Orthorhombic WMoRh2 from first principles

The starting structure is a calculated one from the Alexandria database (agm003192801).

Method
The geometry is from r2SCAN (our DFT code, 500 eV cutoff) under symmetry constraints. Values from the hybrid HSE06 (our DFT code) follow a separate relaxation.

Computing times, on virtual CPUs of a shared AMD EPYC server
Method | k-points | One run
r2SCAN (our DFT code) | 14×10×7 | 37 s on 1 CPU
LAK (VASP) | 14×10×7 | not given
HSE06 (our DFT code) | 11×8×6 | 31 s on 4 CPUs
HISS (our DFT code) | 11×8×6 | 32 s on 4 CPUs
One run is the wall time to compute the 4-atom cell from scratch, at fixed geometry with those k-points, plus any analysis of its bands, orbitals and charges, which differs between methods.

The plasma energy is the unscreened one, from the bands' slopes on the Fermi surface, which was sampled on a fine grid of its own, and not on the k-mesh. It is not the plasmon's energy, which is shifted by transitions between bands. Among metals that have been measured, Drude fits to optical data mostly come within 10% of such values for simple and noble metals. They are up to about 40% lower for transition metals and their compounds, and lower still for strongly correlated ones. The mean over directions is a root mean square. Spin-orbit coupling can matter with W: in tests on metals with 5d elements, it lowered the plasma energy by 5% typically and 17% at most. The resistivity is only the part that phonons cause in a perfect, ordered crystal, by the Boltzmann equation with harmonic phonons and no thermal expansion. In tests, half of 74 compounds measured 1.1 to 2 times r2SCAN's value, or 1.2 to 2.1 times PBEsol's, in part from their defects. A quarter measured more, carbides often several times as much, and a few about a third less than was computed. Spin-orbit coupling is left out, and can matter with W: in tests with Ta, W, Re, Ir and Pt, leaving it out put the resistivity 4 to 36% low. The mean over directions is the inverse of the mean conductivity, and is near a polycrystal's value. HSE06 tends to make a metal's bands too wide and its moments too large, so a GGA is often nearer to measurement.

Properties
Property | Method and value
Formation energy (eV/atom) | r2SCAN gives −0.171, HSE06 gives −0.230
Volume per atom (Å³) | r2SCAN gives 14.56, HSE06 gives 14.34
Resistivity from phonons at 300 K (mean over directions), in μΩ cm | r2SCAN gives 7.7
Drude plasma energy (mean over directions), in eV | r2SCAN gives 7.08

It has no band gap in r2SCAN, and the states at the Fermi level are mainly Mo d, Rh d and W d. It has none in HSE06 or HISS either. VdW-DF2 in the program VASP disagrees on the volume per atom, giving 15.91 Å³.

Stability
At 0 K, r2SCAN finds no imaginary vibration in a supercell of 120 atoms.

Structure
Orthorhombic, Pmmm (No. 47), with a = 2.733 Å, b = 3.899 Å, c = 5.465 Å
Mo 1c (0, 0, 1/2)
Rh 2t (1/2, 1/2, 0.250)
W 1a (0, 0, 0)